Crystal record: Zr6BSnSi (P-62m)

This crystal was modelled from Ti6BSnSi (P-6; itself made from Ti6BSi2 by substitution) by replacing Ti by Zr, then rearranging the Si and Sn atoms into a pattern of space group P-62m.

Quantum ESPRESSO relaxed the cell in PBEsol, with PseudoDojo 0.4.1 norm-conserving PBEsol pseudopotentials, cutoffs of 70 Ry for the orbitals and 280 Ry for the density, and Gaussian smearing of 0.1 eV. A copy was also relaxed with the machine-learned potential PET-OMat-S.

Computing times, on virtual CPUs of a shared server
Method | k-points | One run
PBEsol (Quantum ESPRESSO) | 4×5×5 | 4.8 min on 8 CPUs
PET-OMat-S | n/a | under 1 s on 1 CPU
One run is the wall time to compute the 18-atom cell from scratch, at fixed geometry with those k-points, plus any analysis of its bands, orbitals and charges, which differs between methods.

The density of states is a broadened average over interpolated bands, and can be 20% or more from the value at the Fermi level itself. The orbitals' densities at the program's own Fermi level add up to more than the PBEsol density of states. Two such values in three are over 10% too low, and some by half. The k-mesh alone can make changes of about 3% in the density of states, so its trend here is hardly resolved.

The crystal is hexagonal (P-62m). Its primitive cell in extended XYZ format, in Å:
18
Lattice="0 0 7.2519 7.421 0 0 -3.7105 6.4268 0" pbc="T T T"
B 0 0 0.019
B 0 0 3.607
Si 0 4.285 1.813
Si 3.711 2.142 1.813
Sn 0 4.285 5.439
Sn 3.711 2.142 5.439
Zr 1.789 0 1.813
Zr 1.714 0 5.439
Zr 2.816 4.877 1.813
Zr 2.853 4.942 5.439
Zr -0.894 1.549 1.813
Zr -0.857 1.484 5.439
Zr 4.456 0 0.091
Zr 4.456 0 3.535
Zr 1.482 2.568 0.091
Zr 1.482 2.568 3.535
Zr -2.228 3.859 0.091
Zr -2.228 3.859 3.535

Property | PBEsol | PET-OMat-S
Formation energy (eV/atom) | −0.594 | −0.531
Volume per atom (Å³) | 19.21 | 19.78
Bulk modulus (GPa) | n/a | 117
Density of states within 0.4 eV of E_F (states/eV per atom) | 0.73 | n/a

It has no band gap in PBEsol, and the states at the Fermi level are mainly Zr d.

At 0 K, PET-OMat-S finds no imaginary vibration at the zone centre. In PBEsol another ordering, of space group P-6, lies 8 meV/atom lower.